Relaxed structures: SrScB4C4

A uniaxial stress strained SrScB4C4 along [110]. Positive strain is tensile. The atoms and the rest of the lattice relaxed, so that the only stress is the imposed one.

SrScB4C4 (P4/m), -1% uniaxial strain along [110], relaxed in PBEsol (VASP):
{"group": "P2/m", "cell": {"a": 5.315, "b": 3.584, "c": 5.337, "beta": 90.8}, "sites": [["B", "2n", 0.1392, 0.5, 0.6346], ["B", "2n", 0.3662, 0.5, 0.142], ["C", "2n", 0.1677, 0.5, 0.3441], ["C", "2n", 0.3412, 0.5, 0.8364], ["Sc", "1g", 0.5, 0, 0.5], ["Sr", "1a", 0, 0, 0]]}

SrScB4C4 (P4/m), -2% uniaxial strain along [110], relaxed in PBEsol (VASP):
{"group": "P2/m", "cell": {"a": 5.287, "b": 3.587, "c": 5.332, "beta": 91.6}, "sites": [["B", "2n", 0.1375, 0.5, 0.6349], ["B", "2n", 0.3668, 0.5, 0.1432], ["C", "2n", 0.17, 0.5, 0.3454], ["C", "2n", 0.3396, 0.5, 0.8383], ["Sc", "1g", 0.5, 0, 0.5], ["Sr", "1a", 0, 0, 0]]}

SrScB4C4 (P4/m), -3% uniaxial strain along [110], relaxed in PBEsol (VASP):
{"group": "P2/m", "cell": {"a": 5.258, "b": 3.592, "c": 5.329, "beta": 92.4}, "sites": [["B", "2n", 0.1357, 0.5, 0.6352], ["B", "2n", 0.3674, 0.5, 0.1444], ["C", "2n", 0.1726, 0.5, 0.3469], ["C", "2n", 0.3378, 0.5, 0.8402], ["Sc", "1g", 0.5, 0, 0.5], ["Sr", "1a", 0, 0, 0]]}

SrScB4C4 (P4/m), -3% uniaxial strain along [110], other dimensions held, relaxed in PBEsol (VASP):
{"group": "P2/m", "cell": {"a": 5.263, "b": 3.581, "c": 5.263, "beta": 91.74}, "sites": [["B", "2n", 0.1428, 0.5, 0.3667], ["B", "2n", 0.3652, 0.5, 0.8633], ["C", "2n", 0.1625, 0.5, 0.6602], ["C", "2n", 0.3443, 0.5, 0.1695], ["Sc", "1g", 0.5, 0, 0.5], ["Sr", "1a", 0, 0, 0]]}
